Relaxed structures: SiC

In SiC, a fraction x of the Si atoms was replaced by Ge. Every composition used one cell of 8 atoms with 4 of these sites, and the atoms and the lattice relaxed.

SiC (P42/mnm), relaxed in r2SCAN (VASP):
{"group": "P4_2/mnm", "cell": {"a": 5.287, "c": 3.075}, "sites": [["C", "4g", 0.185, 0.815, 0], ["Si", "4f", 0.1753, 0.1753, 0]]}

SiC (P42/mnm), relaxed in PBEsol (VASP):
{"group": "P4_2/mnm", "cell": {"a": 5.295, "c": 3.081}, "sites": [["C", "4g", 0.1848, 0.8152, 0], ["Si", "4f", 0.1756, 0.1756, 0]]}

SiC (P42/mnm), relaxed in LDA (GPAW):
{"group": "P4_2/mnm", "cell": {"a": 5.265, "c": 3.065}, "sites": [["C", "4g", 0.1848, 0.8152, 0], ["Si", "4f", 0.1757, 0.1757, 0]]}

SiC (P42/mnm), relaxed in N12 (VASP):
{"group": "P4_2/mnm", "cell": {"a": 5.239, "c": 3.047}, "sites": [["C", "4g", 0.1852, 0.8148, 0], ["Si", "4f", 0.1751, 0.1751, 0]]}

SiC (P42/mnm), relaxed in r2SCAN+D3(BJ) (GPAW):
{"group": "P4_2/mnm", "cell": {"a": 5.282, "c": 3.075}, "sites": [["C", "4g", 0.185, 0.815, 0], ["Si", "4f", 0.1755, 0.1755, 0]]}

Si3GeC4 (Amm2), relaxed in r2SCAN (VASP):
{"group": "Amm2", "cell": {"a": 3.112, "b": 7.514, "c": 7.648}, "sites": [["C", "2b", 0.5, 0, 0.3244], ["C", "2b", 0.5, 0, 0.6853], ["C", "4d", 0, 0.1879, 0.9935], ["Ge", "2a", 0, 0, 0.1781], ["Si", "2a", 0, 0, 0.823], ["Si", "4e", 0.5, 0.1749, 0.5011]]}

Si3GeC4 (Amm2), relaxed in PBEsol (VASP):
{"group": "Amm2", "cell": {"a": 3.116, "b": 7.519, "c": 7.654}, "sites": [["C", "2b", 0.5, 0, 0.3241], ["C", "2b", 0.5, 0, 0.6851], ["C", "4d", 0, 0.1875, 0.9938], ["Ge", "2a", 0, 0, 0.1783], ["Si", "2a", 0, 0, 0.8227], ["Si", "4e", 0.5, 0.1752, 0.5011]]}

Si3GeC4 (Amm2), relaxed in N12 (VASP):
{"group": "Amm2", "cell": {"a": 3.085, "b": 7.443, "c": 7.583}, "sites": [["C", "2b", 0.5, 0, 0.3243], ["C", "2b", 0.5, 0, 0.6857], ["C", "4d", 0, 0.1883, 0.9933], ["Ge", "2a", 0, 0, 0.1776], ["Si", "2a", 0, 0, 0.8234], ["Si", "4e", 0.5, 0.1743, 0.5011]]}

SiGeC2 (Pmn21), relaxed in r2SCAN (VASP):
{"group": "Pmn2_1", "cell": {"a": 3.149, "b": 5.442, "c": 5.423}, "sites": [["C", "2a", 0, 0.555, 0.8183], ["C", "2a", 0, 0.9215, 0.1852], ["Ge", "2a", 0, 0.9259, 0.8206], ["Si", "2a", 0, 0.5728, 0.176]]}

SiGeC2 (Pmn21), relaxed in PBEsol (VASP):
{"group": "Pmn2_1", "cell": {"a": 3.151, "b": 5.442, "c": 5.424}, "sites": [["C", "2a", 0, 0.5559, 0.8182], ["C", "2a", 0, 0.9217, 0.1852], ["Ge", "2a", 0, 0.9264, 0.8207], ["Si", "2a", 0, 0.5722, 0.1759]]}

SiGeC2 (Pmn21), relaxed in LDA (GPAW):
{"group": "Pmn2_1", "cell": {"a": 3.137, "b": 5.415, "c": 5.395}, "sites": [["C", "2a", 0, 0.5554, 0.8181], ["C", "2a", 0, 0.921, 0.1854], ["Ge", "2a", 0, 0.9261, 0.8205], ["Si", "2a", 0, 0.572, 0.176]]}

SiGeC2 (Pmn21), relaxed in N12 (VASP):
{"group": "Pmn2_1", "cell": {"a": 3.124, "b": 5.388, "c": 5.382}, "sites": [["C", "2a", 0, 0.5507, 0.8216], ["C", "2a", 0, 0.9247, 0.1824], ["Ge", "2a", 0, 0.9218, 0.818], ["Si", "2a", 0, 0.5759, 0.178]]}

SiGeC2 (Pmn21), relaxed in r2SCAN+D3(BJ) (GPAW):
{"group": "Pmn2_1", "cell": {"a": 3.148, "b": 5.434, "c": 5.414}, "sites": [["C", "2a", 0, 0.5552, 0.8179], ["C", "2a", 0, 0.9212, 0.1855], ["Ge", "2a", 0, 0.9261, 0.8208], ["Si", "2a", 0, 0.5723, 0.1758]]}

SiGeC2 (Pmn21), relaxed in HSE06 (VASP):
{"group": "Pmn2_1", "cell": {"a": 3.143, "b": 5.429, "c": 5.412}, "sites": [["C", "2a", 0, 0.556, 0.8181], ["C", "2a", 0, 0.9218, 0.1852], ["Ge", "2a", 0, 0.9264, 0.8209], ["Si", "2a", 0, 0.5726, 0.1759]]}

SiGe3C4 (Amm2), relaxed in r2SCAN (VASP):
{"group": "Amm2", "cell": {"a": 3.186, "b": 7.853, "c": 7.714}, "sites": [["C", "2b", 0.5, 0, 0.3189], ["C", "2b", 0.5, 0, 0.6916], ["C", "4d", 0, 0.1789, 0.993], ["Ge", "2a", 0, 0, 0.177], ["Ge", "4e", 0.5, 0.1793, 0.5012], ["Si", "2a", 0, 0, 0.8242]]}

SiGe3C4 (Amm2), relaxed in PBEsol (VASP):
{"group": "Amm2", "cell": {"a": 3.185, "b": 7.848, "c": 7.708}, "sites": [["C", "2b", 0.5, 0, 0.319], ["C", "2b", 0.5, 0, 0.6909], ["C", "4d", 0, 0.179, 0.9933], ["Ge", "2a", 0, 0, 0.1771], ["Ge", "4e", 0.5, 0.1794, 0.5012], ["Si", "2a", 0, 0, 0.8239]]}

SiGe3C4 (Amm2), relaxed in N12 (VASP):
{"group": "Amm2", "cell": {"a": 3.162, "b": 7.798, "c": 7.654}, "sites": [["C", "2b", 0.5, 0, 0.319], ["C", "2b", 0.5, 0, 0.6915], ["C", "4d", 0, 0.1787, 0.993], ["Ge", "2a", 0, 0, 0.177], ["Ge", "4e", 0.5, 0.1793, 0.501], ["Si", "2a", 0, 0, 0.8247]]}

SiGe3C4 (Amm2), relaxed in HSE06 (VASP):
{"group": "Amm2", "cell": {"a": 3.18, "b": 7.832, "c": 7.697}, "sites": [["C", "2b", 0.5, 0, 0.3189], ["C", "2b", 0.5, 0, 0.691], ["C", "4d", 0, 0.179, 0.9934], ["Ge", "2a", 0, 0, 0.177], ["Ge", "4e", 0.5, 0.1793, 0.5011], ["Si", "2a", 0, 0, 0.8242]]}

GeC (P42/mnm), relaxed in r2SCAN (VASP):
{"group": "P4_2/mnm", "cell": {"a": 5.575, "c": 3.224}, "sites": [["C", "4g", 0.1818, 0.8182, 0], ["Ge", "4f", 0.1784, 0.1784, 0]]}

GeC (P42/mnm), relaxed in PBEsol (VASP):
{"group": "P4_2/mnm", "cell": {"a": 5.568, "c": 3.22}, "sites": [["C", "4g", 0.1816, 0.8184, 0], ["Ge", "4f", 0.1787, 0.1787, 0]]}

GeC (P42/mnm), relaxed in LDA (GPAW):
{"group": "P4_2/mnm", "cell": {"a": 5.54, "c": 3.208}, "sites": [["C", "4g", 0.1816, 0.8184, 0], ["Ge", "4f", 0.1786, 0.1786, 0]]}

GeC (P42/mnm), relaxed in N12 (VASP):
{"group": "P4_2/mnm", "cell": {"a": 5.535, "c": 3.202}, "sites": [["C", "4g", 0.1818, 0.8182, 0], ["Ge", "4f", 0.1782, 0.1782, 0]]}

GeC (P42/mnm), relaxed in r2SCAN+D3(BJ) (GPAW):
{"group": "P4_2/mnm", "cell": {"a": 5.563, "c": 3.22}, "sites": [["C", "4g", 0.1819, 0.8181, 0], ["Ge", "4f", 0.1784, 0.1784, 0]]}
